Relaxed structures: Y2TeSe

In Y2TeSe, one Se atom in 7 was replaced by P, Cl or Br. All runs used one cell of 28 atoms, in which the atoms and the lattice relaxed.

Y2TeSe (R3m), relaxed in HSE06:
{"group": "R3m", "cell": {"a": 4.095, "c": 21.681}, "sites": [["Se", "3a", 0, 0, 0.596], ["Te", "3a", 0, 0, 0.426], ["Y", "3a", 0, 0, 0.1875], ["Y", "3a", 0, 0, 0.9995]]}

P substituting for Se in Y2TeSe (R3m), 1 in 7, relaxed in r2SCAN:
{"group": "R3", "cell": {"a": 10.862, "c": 21.786}, "sites": [["P", "3a", 0, 0, 0.7378], ["Se", "9b", 0.0467, 0.8087, 0.4057], ["Se", "9b", 0.1438, 0.4288, 0.7394], ["Te", "3a", 0, 0, 0.5678], ["Te", "9b", 0.0469, 0.8075, 0.2351], ["Te", "9b", 0.1422, 0.4275, 0.5694], ["Y", "3a", 0, 0, 0.1435], ["Y", "3a", 0, 0, 0.3293], ["Y", "9b", 0.0457, 0.8173, 0.8076], ["Y", "9b", 0.0481, 0.8102, 0.9967], ["Y", "9b", 0.1421, 0.4285, 0.1426], ["Y", "9b", 0.1472, 0.4336, 0.3318]]}

P substituting for Se in Y2TeSe (R3m), 1 in 7, relaxed in PBEsol:
{"group": "R3", "cell": {"a": 10.686, "c": 21.58}, "sites": [["P", "3a", 0, 0, 0.834], ["Se", "9b", 0.0482, 0.2381, 0.4995], ["Se", "9b", 0.1423, 0.7138, 0.8332], ["Te", "3a", 0, 0, 0.003], ["Te", "9b", 0.048, 0.2391, 0.6684], ["Te", "9b", 0.1408, 0.7136, 0.0025], ["Y", "3a", 0, 0, 0.242], ["Y", "3a", 0, 0, 0.4278], ["Y", "9b", 0.0469, 0.2334, 0.9065], ["Y", "9b", 0.0472, 0.2381, 0.0952], ["Y", "9b", 0.1434, 0.7146, 0.2414], ["Y", "9b", 0.1497, 0.7126, 0.4301]]}

P substituting for Se in Y2TeSe (R3m), 1 in 7, relaxed in HSE06:
{"group": "R3", "cell": {"a": 10.819, "c": 21.68}, "sites": [["P", "3a", 0, 0, 0.1662], ["Se", "9b", 0.0468, 0.8088, 0.8341], ["Se", "9b", 0.1437, 0.4287, 0.1678], ["Te", "3a", 0, 0, 0.9966], ["Te", "9b", 0.0469, 0.8075, 0.6639], ["Te", "9b", 0.1422, 0.4275, 0.9981], ["Y", "3a", 0, 0, 0.5719], ["Y", "3a", 0, 0, 0.7581], ["Y", "9b", 0.0457, 0.8171, 0.236], ["Y", "9b", 0.0481, 0.8102, 0.4254], ["Y", "9b", 0.1422, 0.4285, 0.571], ["Y", "9b", 0.1471, 0.4335, 0.7605]]}

Cl substituting for Se in Y2TeSe (R3m), 1 in 7, relaxed in r2SCAN:
{"group": "R3", "cell": {"a": 10.83, "c": 21.836}, "sites": [["Cl", "3a", 0, 0, 0.1683], ["Se", "9b", 0.0485, 0.8101, 0.834], ["Se", "9b", 0.1412, 0.4277, 0.1673], ["Te", "3a", 0, 0, 0.9987], ["Te", "9b", 0.0475, 0.8096, 0.6637], ["Te", "9b", 0.1435, 0.4301, 0.9968], ["Y", "3a", 0, 0, 0.5709], ["Y", "3a", 0, 0, 0.7588], ["Y", "9b", 0.0463, 0.8084, 0.4254], ["Y", "9b", 0.0478, 0.8074, 0.2383], ["Y", "9b", 0.1429, 0.4283, 0.7581], ["Y", "9b", 0.1435, 0.429, 0.5718]]}

Cl substituting for Se in Y2TeSe (R3m), 1 in 7, relaxed in PBEsol:
{"group": "R3", "cell": {"a": 10.646, "c": 21.628}, "sites": [["Cl", "3a", 0, 0, 0.1206], ["Se", "9b", 0.0478, 0.2392, 0.7856], ["Se", "9b", 0.1428, 0.7146, 0.119], ["Te", "3a", 0, 0, 0.2873], ["Te", "9b", 0.047, 0.2371, 0.9545], ["Te", "9b", 0.1417, 0.7136, 0.2883], ["Y", "3a", 0, 0, 0.5272], ["Y", "3a", 0, 0, 0.7142], ["Y", "9b", 0.0475, 0.238, 0.3805], ["Y", "9b", 0.048, 0.2372, 0.1936], ["Y", "9b", 0.1426, 0.7136, 0.5268], ["Y", "9b", 0.1442, 0.7135, 0.7142]]}

Cl substituting for Se in Y2TeSe (R3m), 1 in 7, relaxed in HSE06:
{"group": "R3", "cell": {"a": 10.781, "c": 21.748}, "sites": [["Cl", "3a", 0, 0, 0.1678], ["Se", "9b", 0.0485, 0.8101, 0.8338], ["Se", "9b", 0.1413, 0.4276, 0.1671], ["Te", "3a", 0, 0, 0.9988], ["Te", "9b", 0.0475, 0.8096, 0.6639], ["Te", "9b", 0.1436, 0.4302, 0.9971], ["Y", "3a", 0, 0, 0.5709], ["Y", "3a", 0, 0, 0.7589], ["Y", "9b", 0.0464, 0.8085, 0.4255], ["Y", "9b", 0.0477, 0.8075, 0.2382], ["Y", "9b", 0.1429, 0.4284, 0.7582], ["Y", "9b", 0.1435, 0.4289, 0.5717]]}

Br substituting for Se in Y2TeSe (R3m), 1 in 7, relaxed in r2SCAN:
{"group": "R3", "cell": {"a": 10.856, "c": 21.916}, "sites": [["Br", "3a", 0, 0, 0.8314], ["Se", "9b", 0.0468, 0.2385, 0.4997], ["Se", "9b", 0.1436, 0.7152, 0.8326], ["Te", "3a", 0, 0, 0.0014], ["Te", "9b", 0.0469, 0.2364, 0.6702], ["Te", "9b", 0.1452, 0.7151, 0.0026], ["Y", "3a", 0, 0, 0.2405], ["Y", "3a", 0, 0, 0.4294], ["Y", "9b", 0.0482, 0.2424, 0.9098], ["Y", "9b", 0.0482, 0.238, 0.0949], ["Y", "9b", 0.1358, 0.7159, 0.427], ["Y", "9b", 0.1418, 0.7135, 0.2413]]}

Br substituting for Se in Y2TeSe (R3m), 1 in 7, relaxed in PBEsol:
{"group": "R3", "cell": {"a": 10.674, "c": 21.707}, "sites": [["Br", "3a", 0, 0, 0.1665], ["Se", "9b", 0.0479, 0.8098, 0.8333], ["Se", "9b", 0.1421, 0.4283, 0.1664], ["Te", "3a", 0, 0, 0.9987], ["Te", "9b", 0.048, 0.8111, 0.6644], ["Te", "9b", 0.1438, 0.4301, 0.9973], ["Y", "3a", 0, 0, 0.571], ["Y", "3a", 0, 0, 0.7593], ["Y", "9b", 0.0471, 0.8089, 0.4254], ["Y", "9b", 0.0486, 0.8048, 0.2396], ["Y", "9b", 0.1398, 0.4248, 0.7575], ["Y", "9b", 0.143, 0.4286, 0.5719]]}

Br substituting for Se in Y2TeSe (R3m), 1 in 7, relaxed in HSE06:
{"group": "R3", "cell": {"a": 10.807, "c": 21.819}, "sites": [["Br", "3a", 0, 0, 0.1682], ["Se", "9b", 0.0484, 0.8102, 0.8338], ["Se", "9b", 0.1417, 0.4282, 0.1668], ["Te", "3a", 0, 0, 0.9987], ["Te", "9b", 0.0484, 0.8117, 0.6643], ["Te", "9b", 0.144, 0.4304, 0.9967], ["Y", "3a", 0, 0, 0.5705], ["Y", "3a", 0, 0, 0.7595], ["Y", "9b", 0.0468, 0.8086, 0.4254], ["Y", "9b", 0.0491, 0.8028, 0.2395], ["Y", "9b", 0.1393, 0.4245, 0.7571], ["Y", "9b", 0.1434, 0.4287, 0.5717]]}
